Relaxed structures from a DFT study of B on O's site in HfSiO4 (I41/amd)

They can include metastable forms and reference structures, such as a clean host or a free molecule. Learned potentials proposed many of the starting structures, and made any amorphous part.

A periodic cell (BHf16O63Si16, charge +3), relaxed in HSE06:
96
Lattice="6.5812 -6.5812 5.9708 6.5812 6.5812 5.9708 -6.5812 -6.5812 5.9708" pbc="T T T"
B 1.421 0.218 2.26
O -1.145 -1.608 2.58
O 1.252 -1.177 2.707
Si -0.057 -1.567 3.764
Hf 3.386 1.712 3.841
O 3.264 -2.84 4.117
O 3.366 -0.409 4.101
O 0.067 -2.837 4.727
O -0.104 -0.399 4.855
Hf -0.014 -4.941 5.215
Si 3.291 -1.614 5.204
O -4.578 -4.86 5.581
O 2.079 -4.934 5.622
O 2.073 1.656 5.62
O -2.13 -5.02 5.695
O 4.525 -4.986 5.653
O 4.511 1.69 5.662
O 2.066 -1.597 6.271
O 4.499 -1.649 6.285
Hf 6.532 4.827 6.638
Si -3.4 -4.904 6.671
Si 3.285 -4.935 6.71
Hf -0.003 -1.634 6.741
Hf 6.566 -1.629 6.714
Si 3.271 1.658 6.728
O 0.008 -6.139 7.109
O 6.55 -3.825 7.066
O -0.019 -3.711 7.103
O 6.559 0.437 7.12
O 6.614 2.867 7.161
O -3.801 -6.236 7.675
O 3.303 -6.143 7.796
O -3.312 -3.809 7.846
O 3.277 -3.719 7.78
O 3.282 0.441 7.795
O 3.283 2.873 7.791
Si 6.497 -5.004 8.135
Hf -3.168 -8.356 8.195
Hf 3.278 -8.222 8.216
Si 0.001 -4.923 8.181
Hf 3.278 -1.644 8.203
Si 6.562 1.625 8.222
O -1.188 -8.186 8.592
O 1.224 -8.206 8.609
O 5.36 -1.657 8.603
O 7.78 -1.683 8.59
O -1.229 -1.6 8.645
O 1.193 -1.612 8.634
O 7.847 -5.233 9.192
O -1.229 -4.976 9.25
O 1.194 -4.914 9.278
O 5.382 -4.942 9.279
O 5.354 1.644 9.303
O 7.779 1.621 9.286
Si 0.021 -8.179 9.683
Hf 3.264 -4.932 9.685
Si 6.574 -1.661 9.678
Si -0.015 -1.597 9.715
Hf 3.278 1.635 9.678
Hf 9.832 1.613 9.704
O 3.332 -9.445 10.101
O 3.312 -7.02 10.116
O 3.286 -2.865 10.106
O 9.859 -2.844 10.126
O 3.234 -0.434 10.136
O 9.846 -0.432 10.099
O -0.027 -9.397 10.747
O 6.615 -2.895 10.732
O 0.005 -6.989 10.773
O -0.05 -2.849 10.766
O 6.574 -0.451 10.765
O 0.002 -0.409 10.864
Hf -0.034 -11.422 11.046
Si 3.296 -8.241 11.19
Hf 0.021 -4.952 11.184
Si 3.251 -1.664 11.194
Si 9.855 -1.62 11.191
Hf 6.521 -4.924 11.26
O 2.058 -4.946 11.597
O 4.479 -4.924 11.609
O 2.07 -8.267 12.256
O 4.498 -8.274 12.285
O 2.041 -1.746 12.292
O 4.477 -1.635 12.278
O 8.658 -1.634 12.273
O 11.08 -1.617 12.256
Hf 6.605 -1.621 12.647
Si 3.262 -4.969 12.676
O 6.554 -6.127 13.098
O 6.542 -3.696 13.08
O 3.268 -6.173 13.753
O 3.254 -3.758 13.768
Hf 3.28 -8.232 14.16
Si 6.552 -4.906 14.15
O 5.338 -4.9 15.228
O 7.767 -4.903 15.215

A periodic cell (BHf16O63Si16, charge +2, net moment 1 μB), relaxed in HSE06:
96
Lattice="6.5812 -6.5812 5.9708 6.5812 6.5812 5.9708 -6.5812 -6.5812 5.9708" pbc="T T T"
O 1.176 -1.603 2.591
O -1.212 -1.271 2.615
Si 0.052 -1.55 3.739
Hf 3.272 1.635 3.709
O 3.25 -2.87 4.143
O 3.282 -0.448 4.152
O -0.063 -2.814 4.726
O 0.02 -0.372 4.823
Hf 0.001 -4.918 5.23
Si 3.285 -1.666 5.226
O -4.525 -5.002 5.645
O -2.087 -4.924 5.63
O 4.563 -4.852 5.564
O 2.088 1.648 5.633
O 4.509 1.625 5.628
O 2.13 -5.038 5.707
O 2.072 -1.678 6.304
O 4.503 -1.704 6.305
Hf 6.629 4.786 6.611
Si -3.299 -4.944 6.714
Si 3.409 -4.92 6.678
Hf 6.587 -1.682 6.73
Hf -0.011 -1.618 6.718
Si 3.3 1.605 6.702
O -0.016 -6.126 7.116
O 6.576 -3.9 7.083
O 0.021 -3.701 7.111
O 6.584 0.392 7.141
O 6.553 2.816 7.148
O 3.909 -6.241 7.645
B 5.358 -6.567 7.813
O -3.289 -6.152 7.796
O 3.289 -3.819 7.84
O -3.303 -3.726 7.78
O 3.305 0.4 7.783
O 3.293 2.813 7.803
Hf 3.194 -8.351 8.197
Hf -3.282 -8.225 8.219
Si 0.011 -4.916 8.196
Hf 3.291 -1.666 8.2
Si 6.585 1.596 8.225
Si 6.44 -4.937 8.324
O -1.22 -8.221 8.622
O 1.202 -8.185 8.618
O 5.375 -1.702 8.626
O 7.788 -1.662 8.605
O -1.209 -1.628 8.624
O 1.218 -1.599 8.621
O 1.248 -4.995 9.251
O 7.75 -4.987 9.277
O -1.198 -4.918 9.281
O 5.366 1.633 9.287
O 7.788 1.64 9.318
O 5.331 -4.61 9.48
Si -0.017 -8.203 9.696
Si 0.008 -1.619 9.692
Si 6.592 -1.634 9.703
Hf 3.313 1.614 9.708
Hf 9.87 1.627 9.699
Hf 3.278 -4.867 9.836
O 3.317 -9.425 10.089
O 3.268 -6.997 10.062
O 9.826 -2.876 10.096
O 3.233 -2.832 10.136
O 9.926 -0.452 10.145
O 3.322 -0.43 10.102
O 0.049 -2.876 10.732
O 0.025 -9.427 10.758
O -0.021 -7.019 10.791
O 6.665 -2.8 10.826
O -0.003 -0.431 10.829
O 6.569 -0.402 10.761
Hf 0.025 -11.459 11.075
Si 3.288 -8.198 11.172
Hf -0.024 -4.979 11.176
Hf 6.59 -4.87 11.244
Si 9.887 -1.686 11.194
Si 3.3 -1.615 11.198
O 2.055 -4.923 11.639
O 4.48 -4.945 11.686
O 2.07 -8.234 12.245
O 4.497 -8.187 12.255
O 11.094 -1.848 12.268
O 2.085 -1.601 12.266
O 4.506 -1.65 12.272
O 8.688 -1.59 12.304
Si 3.257 -4.94 12.737
Hf 6.566 -1.605 12.668
O 6.596 -6.129 13.099
O 6.608 -3.687 13.108
O 3.245 -6.156 13.801
O 3.248 -3.717 13.788
Hf 3.29 -8.241 14.175
Si 6.594 -4.915 14.156
O 5.378 -4.921 15.219
O 7.808 -4.915 15.236

A periodic cell (BHf16O63Si16, charge +1), relaxed in HSE06:
96
Lattice="6.5812 -6.5812 5.9708 6.5812 6.5812 5.9708 -6.5812 -6.5812 5.9708" pbc="T T T"
B 1.07 0.052 1.73
O -1.215 -1.575 2.629
O 1.168 -1.28 2.601
Si -0.055 -1.522 3.739
Hf 3.28 1.727 3.876
O 3.243 -2.822 4.136
O 3.294 -0.395 4.109
O 0.05 -2.788 4.743
O -0.013 -0.35 4.84
Hf -0.006 -4.899 5.243
Si 3.285 -1.598 5.216
O -4.541 -4.801 5.573
O -2.123 -5.02 5.731
O 4.519 -4.983 5.673
O 2.084 -4.908 5.654
O 2.097 1.642 5.75
O 4.52 1.664 5.683
O 2.081 -1.588 6.301
O 4.501 -1.638 6.293
Hf 6.561 4.846 6.607
Si -3.409 -4.919 6.707
Si 3.295 -4.928 6.737
Hf 0.002 -1.604 6.715
Hf 6.572 -1.692 6.75
Si 3.327 1.652 6.788
O 0.018 -6.114 7.138
O 6.594 -3.874 7.133
O -0.019 -3.692 7.126
O 6.577 0.395 7.167
O 6.612 2.822 7.162
O -3.933 -6.219 7.64
O 3.281 -6.132 7.824
O 3.298 -3.71 7.8
O 3.329 2.877 7.838
O -3.29 -3.799 7.858
O 3.343 0.438 7.853
Hf -3.249 -8.304 8.2
Hf 3.283 -8.209 8.238
Si -0.015 -4.904 8.219
Hf 3.289 -1.644 8.225
Si 6.582 1.614 8.24
Si 6.752 -4.927 8.386
O -1.226 -8.181 8.648
O -1.225 -1.62 8.61
O 1.207 -1.637 8.62
O 5.371 -1.648 8.628
O 1.204 -8.22 8.651
O 7.785 -1.687 8.661
O -1.257 -4.986 9.265
O 1.197 -4.909 9.301
O 5.413 -4.937 9.329
O 7.797 1.647 9.312
O 5.374 1.657 9.335
O 7.828 -4.51 9.551
Si -0.005 -8.218 9.727
Hf 3.318 -4.93 9.711
Si -0.016 -1.643 9.681
Si 6.564 -1.617 9.732
Hf 3.291 1.648 9.726
Hf 9.858 1.637 9.729
O 3.323 -9.431 10.129
O 3.28 -7.008 10.146
O 3.355 -2.86 10.107
O 9.839 -0.414 10.121
O 9.941 -2.815 10.16
O 3.231 -0.437 10.166
O -0.043 -2.884 10.726
O -0.035 -9.442 10.793
O 0.008 -7.022 10.815
O -0.022 -0.437 10.776
O 6.59 -0.38 10.783
O 6.469 -2.767 10.873
Hf -0.004 -11.516 11.155
Si 3.284 -8.229 11.213
Hf 0.021 -4.966 11.207
Si 3.286 -1.676 11.21
Si 9.863 -1.598 11.222
Hf 6.569 -4.846 11.279
O 2.072 -4.944 11.621
O 4.49 -4.914 11.64
O 2.073 -8.271 12.298
O 4.5 -8.238 12.283
O 2.091 -1.894 12.272
O 4.476 -1.556 12.328
O 8.648 -1.635 12.29
O 11.07 -1.575 12.291
Si 3.274 -4.954 12.703
Hf 6.582 -1.592 12.708
O 6.56 -6.122 13.131
O 6.554 -3.68 13.148
O 3.271 -6.165 13.777
O 3.289 -3.749 13.805
Hf 3.284 -8.234 14.189
Si 6.566 -4.913 14.199
O 7.79 -4.926 15.25
O 5.354 -4.918 15.276

A periodic cell (BHf16O63Si16, net moment 1 μB), relaxed in HSE06:
96
Lattice="6.5812 -6.5812 5.9708 6.5812 6.5812 5.9708 -6.5812 -6.5812 5.9708" pbc="T T T"
B 0.45 0.014 1.645
O 1.057 -1.197 2.519
O -1.303 -1.793 2.671
Si -0.101 -1.548 3.699
Hf 3.288 1.65 3.763
O 3.198 -2.85 4.117
O 3.26 -0.44 4.141
O 0.1 -2.8 4.721
O -0.088 -0.376 4.808
Hf 0.013 -4.917 5.206
Si 3.26 -1.653 5.217
O -4.478 -4.952 5.628
O 2.097 -4.951 5.644
O -2.064 -4.929 5.645
O 4.515 1.627 5.648
O 4.528 -4.997 5.656
O 2.087 1.598 5.703
O 4.485 -1.696 6.281
O 2.063 -1.624 6.303
Hf 6.491 4.756 6.55
Si 3.311 -4.966 6.726
Si -3.283 -4.947 6.722
Hf 6.559 -1.732 6.727
Hf -0.016 -1.632 6.683
Si 3.312 1.611 6.743
O -0.001 -6.143 7.117
O 6.556 -3.832 7.129
O 0.006 -3.719 7.107
O 6.565 0.348 7.143
O 6.629 2.761 7.124
O -3.283 -6.159 7.801
O 3.316 -6.171 7.811
O -3.295 -3.737 7.799
O 3.287 -3.744 7.789
O 3.338 0.4 7.818
O 3.285 2.827 7.811
Hf 3.254 -8.254 8.218
Hf -3.289 -8.23 8.187
Si 0.003 -4.934 8.196
Hf 3.279 -1.675 8.213
Si 6.587 1.565 8.212
Si 6.655 -4.904 8.366
O -1.247 -8.254 8.642
O 1.177 -8.248 8.632
O -1.239 -1.667 8.57
O 1.2 -1.663 8.593
O 5.353 -1.686 8.63
O 7.769 -1.699 8.646
O -1.212 -4.97 9.272
O 1.217 -4.972 9.272
O 5.377 1.634 9.289
O 7.798 1.599 9.289
O 5.372 -4.791 9.385
O 7.819 -4.636 9.482
Si -0.029 -1.692 9.636
Si -0.025 -8.292 9.716
Hf 3.313 -4.953 9.716
Si 6.554 -1.642 9.722
Hf 3.298 1.622 9.716
Hf 9.874 1.622 9.709
O 3.222 -9.468 10.123
O 3.276 -7.036 10.124
O 3.277 -2.88 10.108
O 9.886 -2.863 10.119
O 3.268 -0.46 10.136
O 9.836 -0.448 10.111
O -0.035 -2.942 10.669
O -0.057 -0.499 10.73
O -0.011 -9.51 10.786
O -0.023 -7.078 10.789
O 6.564 -0.402 10.765
O 6.52 -2.797 10.863
Hf 0.037 -11.622 11.223
Si 3.257 -8.254 11.192
Hf 0.009 -5.023 11.171
Si 3.27 -1.684 11.199
Si 9.82 -1.655 11.188
Hf 6.573 -4.873 11.263
O 2.066 -4.976 11.607
O 4.485 -4.932 11.652
O 4.487 -8.267 12.243
O 2.055 -8.252 12.285
O 2.071 -1.782 12.272
O 11.025 -1.68 12.261
O 4.479 -1.637 12.291
O 8.618 -1.65 12.272
Si 3.263 -4.952 12.703
Hf 6.555 -1.627 12.702
O 6.569 -6.157 13.123
O 6.578 -3.723 13.152
O 3.271 -6.17 13.771
O 3.253 -3.74 13.785
Hf 3.264 -8.249 14.173
Si 6.576 -4.956 14.209
O 5.359 -4.961 15.273
O 7.792 -4.993 15.278

A periodic cell (BHf16O63Si16, charge -1, net moment 2 μB), relaxed in HSE06:
96
Lattice="6.5812 -6.5812 5.9708 6.5812 6.5812 5.9708 -6.5812 -6.5812 5.9708" pbc="T T T"
O -1.238 -1.742 2.667
O 1.239 -1.742 2.668
Si 0 -1.637 3.695
Hf 3.273 1.653 3.742
O 3.311 -2.857 4.147
O 3.281 -0.427 4.141
O 0.001 -2.836 4.813
O 0 -0.403 4.759
Hf 0 -4.915 5.23
Si 3.295 -1.641 5.214
O -4.492 -4.91 5.616
O 4.491 -4.909 5.615
O 4.508 1.636 5.638
O -2.078 -4.941 5.656
O 2.079 -4.941 5.655
O 2.087 1.632 5.676
O 2.081 -1.64 6.282
O 4.502 -1.629 6.297
Hf 6.582 4.826 6.596
Si -3.307 -4.936 6.718
Si 3.308 -4.936 6.718
Hf 0 -1.639 6.672
Hf 6.582 -1.643 6.703
Si 3.307 1.637 6.73
O 0 -6.142 7.134
O 0.001 -3.721 7.13
O 6.581 0.399 7.148
O 6.581 2.783 7.112
O 6.582 -3.614 7.174
B 6.58 -6.266 7.254
O -3.327 -6.144 7.8
O 3.327 -6.144 7.8
O -3.298 -3.72 7.788
O 3.298 -3.72 7.788
O 3.318 0.424 7.801
O 3.294 2.849 7.803
Hf -3.315 -8.231 8.2
Hf 3.315 -8.231 8.202
Si 0 -4.933 8.21
Hf 3.301 -1.648 8.203
Si 6.582 1.613 8.22
Si 6.581 -4.779 8.313
O -1.217 -8.231 8.625
O 1.217 -8.231 8.625
O -1.22 -1.673 8.571
O 1.22 -1.673 8.571
O 5.363 -1.622 8.652
O 7.8 -1.622 8.652
O -1.22 -4.951 9.275
O 1.22 -4.951 9.275
O 5.369 1.642 9.296
O 7.794 1.642 9.296
O 5.361 -4.709 9.411
O 7.802 -4.709 9.412
Si 0 -1.684 9.631
Si 0 -8.254 9.697
Hf 3.309 -4.928 9.715
Si 6.581 -1.615 9.72
Hf 3.287 1.648 9.709
Hf 9.876 1.648 9.707
O 3.27 -9.439 10.118
O 3.302 -7.008 10.111
O 3.284 -2.854 10.107
O 9.879 -2.854 10.107
O 3.281 -0.432 10.12
O 9.883 -0.432 10.12
O 0 -2.918 10.683
O 0 -0.474 10.681
O 0 -9.455 10.777
O 0 -7.025 10.762
O 6.582 -2.794 10.839
O 6.581 -0.394 10.784
Hf 0.001 -11.584 11.214
Si 3.287 -8.222 11.185
Hf 0.001 -4.972 11.184
Hf 6.581 -4.894 11.228
Si 3.302 -1.65 11.188
Si 9.861 -1.65 11.188
O 2.074 -4.945 11.609
O 4.495 -4.948 11.648
O 2.08 -8.21 12.267
O 4.501 -8.221 12.252
O 2.096 -1.712 12.253
O 11.066 -1.713 12.254
O 4.508 -1.627 12.27
O 8.655 -1.626 12.271
Si 3.275 -4.944 12.701
Hf 6.581 -1.63 12.7
O 6.582 -6.157 13.096
O 6.582 -3.724 13.123
O 3.263 -6.157 13.772
O 3.287 -3.732 13.773
Hf 3.281 -8.229 14.172
Si 6.581 -4.953 14.185
O 5.357 -4.965 15.239
O 7.806 -4.966 15.239

A periodic cell (BHf16O63Si16, charge -2, net moment 1 μB), relaxed in HSE06:
96
Lattice="6.5812 -6.5812 5.9708 6.5812 6.5812 5.9708 -6.5812 -6.5812 5.9708" pbc="T T T"
O -1.305 -1.798 2.709
O 1.268 -1.797 2.693
Si -0.017 -0.879 3.117
Hf 3.256 1.666 3.752
O 3.264 -0.416 4.147
O 3.34 -2.858 4.165
O -0.011 -0.291 4.652
O -0.01 -2.88 4.95
Si 3.287 -1.633 5.215
Hf -0.014 -4.799 5.256
O -4.519 -4.926 5.647
O 4.49 -4.923 5.645
O -2.106 -4.938 5.665
O 2.078 -4.94 5.664
O 4.493 1.648 5.652
O 2.079 1.653 5.672
O 2.089 -1.609 6.291
O 4.497 -1.617 6.301
Hf -0.014 -1.7 6.537
Hf 6.572 4.797 6.549
Si -3.319 -4.933 6.732
Si 3.292 -4.933 6.732
Hf 6.569 -1.619 6.72
Si 3.288 1.646 6.737
O 6.565 2.798 7.09
O -0.013 -6.143 7.166
O -0.015 -3.71 7.241
O 6.569 -3.599 7.155
O 6.568 0.429 7.162
B 6.561 -6.34 7.442
O -3.348 -6.138 7.816
O 3.321 -6.138 7.816
O -3.297 -3.712 7.795
O 3.27 -3.712 7.795
O 3.305 0.436 7.805
O 3.261 2.855 7.808
Hf -3.338 -8.235 8.209
Hf 3.309 -8.235 8.211
Hf 3.275 -1.633 8.202
Si 6.567 1.654 8.237
Si -0.014 -4.954 8.252
Si 6.567 -4.741 8.309
O -1.231 -8.222 8.64
O 1.202 -8.222 8.638
O -1.25 -1.64 8.582
O 1.225 -1.641 8.583
O 5.352 -1.609 8.656
O 7.785 -1.608 8.658
O -1.237 -4.987 9.313
O 1.21 -4.985 9.313
O 5.342 1.666 9.289
O 7.793 1.666 9.288
O 5.338 -4.632 9.399
O 7.797 -4.634 9.398
Si -0.013 -1.671 9.604
Si -0.014 -8.269 9.709
Hf 3.297 -4.915 9.724
Si 6.568 -1.581 9.734
Hf 3.275 1.659 9.72
Hf 9.86 1.658 9.719
O 3.207 -9.441 10.137
O 3.284 -6.996 10.119
O 3.269 -2.844 10.111
O 9.869 -2.844 10.111
O 3.279 -0.419 10.125
O 9.861 -0.42 10.126
O -0.014 -2.926 10.645
O -0.012 -0.486 10.714
O -0.013 -9.474 10.783
O -0.013 -7.04 10.783
O 6.567 -0.371 10.795
O 6.568 -2.767 10.853
Si 3.265 -8.214 11.186
Hf -0.014 -4.982 11.195
Hf 6.567 -4.852 11.24
Si 3.297 -1.638 11.187
Si 9.843 -1.639 11.189
Hf -0.014 -11.605 11.286
O 2.06 -4.93 11.624
O 4.475 -4.93 11.643
O 2.08 -1.702 12.237
O 11.058 -1.704 12.241
O 2.058 -8.198 12.274
O 4.466 -8.191 12.259
O 4.492 -1.621 12.278
O 8.645 -1.62 12.277
Si 3.265 -4.936 12.708
Hf 6.568 -1.6 12.705
O 6.568 -6.143 13.056
O 6.567 -3.713 13.151
O 3.248 -6.146 13.777
O 3.293 -3.725 13.778
Hf 3.28 -8.214 14.172
Si 6.568 -4.974 14.188
O 5.347 -4.992 15.255
O 7.789 -4.992 15.254

A periodic cell (BHf16O63Si16, charge -3), relaxed in HSE06:
96
Lattice="6.5812 -6.5812 5.9708 6.5812 6.5812 5.9708 -6.5812 -6.5812 5.9708" pbc="T T T"
O -1.307 -1.786 2.729
O 1.258 -1.792 2.687
Si -0.02 -0.834 3.083
Hf 3.248 1.666 3.748
O 3.258 -0.411 4.148
O 3.319 -2.848 4.153
O -0.006 -0.285 4.639
O -0.006 -2.883 4.957
Si 3.284 -1.631 5.211
Hf -0.014 -4.803 5.251
O -4.481 -4.888 5.612
O 4.451 -4.881 5.609
O 4.493 1.648 5.646
O -2.087 -4.94 5.675
O 2.059 -4.945 5.675
O 2.082 1.655 5.677
O 2.089 -1.61 6.29
O 4.492 -1.616 6.296
Hf -0.013 -1.698 6.531
Hf 6.578 4.845 6.55
Si -3.315 -4.934 6.727
Si 3.287 -4.935 6.727
Hf 6.569 -1.624 6.71
Si 3.294 1.645 6.736
O 6.562 2.81 7.087
O -0.013 -6.15 7.176
O -0.016 -3.709 7.247
O 6.573 -3.576 7.205
O 6.569 0.434 7.157
B 6.555 -6.327 7.411
O -3.325 -6.139 7.813
O 3.296 -6.138 7.814
O -3.302 -3.713 7.794
O 3.275 -3.713 7.793
O 3.323 0.428 7.794
O 3.272 2.856 7.803
Hf -3.352 -8.234 8.204
Hf 3.322 -8.235 8.208
Hf 3.281 -1.632 8.201
Si 6.567 1.665 8.232
Si -0.014 -4.956 8.254
Si 6.566 -4.778 8.307
O -1.234 -8.235 8.65
O 1.201 -8.236 8.645
O -1.252 -1.64 8.582
O 1.229 -1.643 8.584
O 5.351 -1.599 8.658
O 7.789 -1.597 8.663
O -1.239 -4.982 9.313
O 1.211 -4.978 9.312
O 5.342 1.669 9.286
O 7.793 1.669 9.284
O 5.344 -4.635 9.421
O 7.791 -4.636 9.418
Si -0.012 -1.678 9.602
Si -0.015 -8.288 9.723
Hf 3.305 -4.917 9.72
Si 6.569 -1.578 9.734
Hf 3.257 1.665 9.715
Hf 9.877 1.663 9.714
O 3.219 -9.431 10.129
O 3.28 -6.989 10.124
O 3.282 -2.845 10.104
O 9.862 -2.844 10.105
O 3.284 -0.422 10.125
O 9.862 -0.423 10.127
O -0.014 -2.929 10.639
O -0.01 -0.494 10.71
O -0.014 -9.469 10.817
O -0.011 -7.032 10.776
O 6.566 -0.371 10.796
O 6.568 -2.763 10.854
Si 3.267 -8.212 11.183
Hf -0.014 -4.973 11.198
Hf 6.567 -4.853 11.244
Si 3.309 -1.643 11.184
Si 9.838 -1.644 11.189
Hf -0.015 -11.696 11.483
O 2.059 -4.926 11.619
O 4.471 -4.933 11.648
O 2.098 -1.729 12.232
O 11.045 -1.734 12.242
O 2.063 -8.199 12.275
O 4.468 -8.191 12.256
O 4.502 -1.621 12.277
O 8.637 -1.621 12.274
Si 3.26 -4.936 12.707
Hf 6.569 -1.609 12.717
O 6.569 -6.149 13.045
O 6.567 -3.717 13.147
O 3.23 -6.153 13.766
O 3.284 -3.724 13.773
Hf 3.276 -8.213 14.173
Si 6.568 -4.983 14.194
O 5.316 -5.007 15.207
O 7.82 -5.007 15.205

A periodic cell (BHf16O63Si16, charge +5), relaxed in DD-RSH-CAM:
96
Lattice="6.5812 -6.5812 5.9708 6.5812 6.5812 5.9708 -6.5812 -6.5812 5.9708" pbc="T T T"
O -1.201 -1.781 2.595
O 1.197 -1.742 2.646
Si -0.023 -1.727 3.729
Hf 3.305 1.629 3.721
O 3.296 -0.471 4.13
O 3.382 -2.899 4.169
O -0.026 -0.463 4.737
O -0.013 -2.893 4.871
Hf -0.023 -5.017 5.099
Si 3.309 -1.667 5.219
O -2.066 -4.891 5.622
O 2.079 -4.874 5.605
O 4.511 1.638 5.641
O 2.096 1.661 5.594
O 4.575 -5.2 5.748
O -4.504 -4.99 5.651
O 2.084 -1.661 6.274
O 4.503 -1.691 6.311
B 4.836 -6.401 6.603
Hf 0.009 -1.485 6.628
Si -3.261 -4.931 6.715
Si 3.212 -4.86 6.692
Hf 6.589 -1.652 6.746
Si 3.291 1.642 6.687
Hf 6.735 4.675 6.784
O 0.035 -5.97 7.029
O 6.219 -6.245 7.078
O 6.593 -3.8 7.057
O 6.591 0.38 7.12
O 6.571 2.751 7.101
O 3.692 -6.253 7.514
O -3.264 -6.146 7.776
O 3.226 -3.784 7.833
O -3.253 -3.734 7.799
O 3.279 0.453 7.778
O 3.339 2.853 7.773
O 0.034 -3.44 7.852
Hf -3.235 -8.192 8.229
Si 6.538 -4.939 8.189
Hf 3.296 -1.604 8.192
Si 6.576 1.555 8.19
Hf 3.225 -8.338 8.319
Si 0.034 -5.008 8.299
O -1.178 -8.159 8.579
O 1.199 -8.142 8.588
O 5.393 -1.692 8.623
O 7.8 -1.709 8.599
O -1.22 -1.499 8.63
O 1.25 -1.486 8.646
O 7.777 -5.033 9.187
Si 0.016 -2.336 9.184
O 7.777 1.626 9.245
O -1.178 -5.089 9.345
O 1.279 -5.14 9.305
O 5.358 -4.903 9.263
O 5.381 1.586 9.257
Hf 9.842 1.651 9.581
Si -0.002 -8.146 9.661
Si 6.609 -1.694 9.68
Hf 3.32 1.615 9.683
Hf 3.315 -4.872 9.811
O 3.228 -9.441 10.129
O 3.315 -7.026 10.066
O 3.269 -2.825 10.122
O 10.014 -2.828 10.132
O 3.35 -0.414 10.108
O 9.766 -0.386 10.052
O 0.023 -9.377 10.717
O 0.037 -2.866 10.694
O -0.001 -7.043 10.811
O 6.637 -2.867 10.788
O 6.629 -0.483 10.759
Hf 0.122 -11.264 11.073
Si 9.923 -1.57 11.108
Si 3.288 -8.205 11.19
Hf -0.004 -5.044 11.196
Hf 6.608 -4.926 11.154
Si 3.315 -1.611 11.18
O 2.098 -4.9 11.619
O 4.515 -4.895 11.602
O 11.364 -1.138 11.962
O 4.508 -8.21 12.24
O 2.064 -1.566 12.225
O 2.087 -8.214 12.259
O 4.507 -1.638 12.267
O 8.864 -1.648 12.313
Hf 6.596 -1.654 12.646
Si 3.312 -4.903 12.676
O 6.591 -6.076 13.034
O 6.598 -3.689 13.12
O 3.316 -6.109 13.734
O 3.292 -3.702 13.752
Hf 3.307 -8.219 14.136
Si 6.587 -4.92 14.158
O 7.801 -4.93 15.246
O 5.424 -4.962 15.3

A periodic cell (BHf16O63Si16, charge +4, net moment 1 μB), relaxed in DD-RSH-CAM:
96
Lattice="6.5812 -6.5812 5.9708 6.5812 6.5812 5.9708 -6.5812 -6.5812 5.9708" pbc="T T T"
O -1.127 -1.619 2.572
O 1.261 -1.211 2.712
B 2.001 0.002 2.958
O 1.275 1.225 3.163
Si -0.065 -1.582 3.766
Hf 3.454 1.9 3.859
O 3.252 -2.757 4.053
O 2.958 -0.296 4.065
O 0.02 -2.838 4.739
O -0.075 -0.407 4.843
Hf -0.03 -4.943 5.216
Si 3.185 -1.598 5.174
O 2.078 -4.907 5.619
O 4.5 -4.94 5.624
O 2.092 1.738 5.603
O -4.595 -4.993 5.666
O -2.162 -5.043 5.711
O 4.508 1.704 5.662
O 4.439 -1.516 6.174
O 2.02 -1.629 6.269
Hf 6.528 4.798 6.621
Si -3.401 -4.983 6.732
Si 3.285 -4.914 6.697
Hf -0.043 -1.639 6.745
Hf 6.546 -1.612 6.689
Si 3.264 1.685 6.729
O -0.002 -6.135 7.107
O 6.593 -3.843 7.091
O -0.037 -3.72 7.105
O 6.559 0.447 7.111
O 6.627 2.852 7.154
O -3.6 -6.294 7.825
O 3.318 -6.117 7.783
O -3.335 -3.822 7.85
O 3.303 -3.704 7.756
O 3.247 0.467 7.779
O 3.29 2.881 7.797
Hf -3.116 -8.473 8.043
Hf 3.276 -8.217 8.222
Si 6.5 -4.994 8.169
Si 0.008 -4.925 8.173
Hf 3.253 -1.629 8.176
Si 6.557 1.622 8.221
O -1.203 -8.176 8.596
O 1.205 -8.215 8.602
O 5.355 -1.666 8.563
O 7.76 -1.669 8.577
O -1.239 -1.606 8.644
O 1.168 -1.611 8.631
O -1.204 -4.958 9.266
O 1.197 -4.92 9.259
O 5.424 -4.905 9.32
O 5.35 1.637 9.296
O 7.766 1.633 9.283
Si 0.012 -8.189 9.674
Hf 3.27 -4.937 9.657
Si 6.558 -1.663 9.657
Si -0.028 -1.598 9.71
Hf 3.272 1.628 9.696
Hf 9.823 1.63 9.711
O 3.298 -9.455 10.118
O 3.312 -7.043 10.099
O 3.264 -2.872 10.073
O 9.867 -2.747 10.126
O 3.25 -0.457 10.099
O 9.844 -0.383 10.105
O 6.632 -2.887 10.714
O 6.56 -0.463 10.748
O -0.036 -9.388 10.754
O -0.001 -6.994 10.75
O -0.051 -2.847 10.76
O -0.013 -0.427 10.863
Hf -0.041 -11.424 11.06
Si 3.258 -1.679 11.142
Si 3.272 -8.247 11.183
Hf 0.042 -4.962 11.177
Si 9.864 -1.541 11.205
Hf 6.517 -4.916 11.282
O 2.072 -4.979 11.571
O 4.473 -4.957 11.598
O 2.053 -8.248 12.245
O 4.498 -1.704 12.206
O 4.463 -8.261 12.28
O 2.079 -1.736 12.267
O 8.674 -1.595 12.275
O 11.081 -1.6 12.255
Si 3.262 -5.031 12.644
Hf 6.631 -1.614 12.627
O 6.563 -6.108 13.104
O 6.536 -3.699 13.086
O 3.256 -6.19 13.744
O 3.252 -3.827 13.724
Hf 3.255 -8.211 14.136
Si 6.555 -4.9 14.162
O 5.341 -4.891 15.224
O 7.753 -4.891 15.24
